Na2AgTlF6 (R3)

The starting structure is a calculated one from the Alexandria database (agm004956851).

The geometry is from HSE06 (VASP, 520 eV cutoff) under symmetry constraints. Single-point runs followed with TPSS (VASP). Values from r2SCAN (VASP) and the machine-learned potential PET-MAD-S 1.6 follow a separate relaxation.

Computing times, on virtual CPUs of a shared Intel Xeon server
Method | k-points | One run
HSE06 (VASP) | 3×3×3 | 3.9 min on 6 CPUs
r2SCAN (VASP) | 6×6×6 | 4.2 min on 4 CPUs
TPSS (VASP) | 6×6×6 | 9.4 min on 2 CPUs
B3LYP (VASP) | 3×3×3 | 3.1 min on 4 CPUs
HSE06+BSE (VASP) | 6×6×6 | 25 min on 16 CPUs
PET-MAD-S 1.6 | n/a | under 1 s on 1 CPU
One run is the wall time to compute the 10-atom cell from scratch, at fixed geometry with those k-points, plus any analysis of its bands, orbitals and charges, which differs between methods. Semilocal runs correct the energies, forces and stresses of HSE06 (VASP) for a coarse k-mesh, and a single run's time leaves them out. The time of a method with +BSE in its name includes its semilocal bands and screening, but not the run whose gap it borrows.

Spin-orbit coupling is left out of the properties listed below, though the crystal holds Tl. The HSE06 k-mesh is coarse, which can put its gap about 0.05 eV off.

Trigonal, R3 (No. 146, hexagonal axes), with a = 5.871 Å, c = 15.573 Å
F 9b (0.0434, 0.6481, 0.2734), 9b (0.3297, 0.0212, 0.0973)
Na 3a (0, 0, 0.0009), 3a (0, 0, 0.4931)
Ag 3a (0, 0, 0.2140)
Tl 3a (0, 0, 0.6999)

Na has 6 F at 2.26 to 2.42 Å; Tl has 6 F at 2.15 to 2.20 Å; Ag has 6 F at 2.39 to 2.61 Å.

Property | HSE06 | r2SCAN | PET-MAD-S 1.6 | TPSS
Band gap (eV) | 2.97 | 1.18 | n/a | 1.33
Formation energy (eV/atom) | −2.142 | −2.252 | −2.265 | n/a
Volume per atom (Å³) | 15.50 | 14.84 | 14.81 | n/a
Bulk modulus (GPa) | n/a | n/a | 42 | n/a
Harmonic-mean electron mass (m_e) | 0.604 | 0.616 | n/a | 0.608

In HSE06 the gap is nearly direct; the conduction edge is mainly Tl s and F p. Excitons were added by the Bethe-Salpeter equation (HSE06+BSE, in VASP), on r2SCAN bands moved rigidly to the gap of HSE06. In tests, such excitons' binding energies lay 10 to 90% above those of published calculations. The ions are held still. In a polar crystal their screening weakens the real binding, at times severalfold if it is well under 1 eV. In HSE06+BSE, the lowest direct exciton's binding energy is 1.15 eV. The binding energy counts from the smallest direct gap, and that exciton is dark or weak.

At 0 K, PET-MAD-S 1.6 finds no imaginary vibration in a supercell of 80 atoms.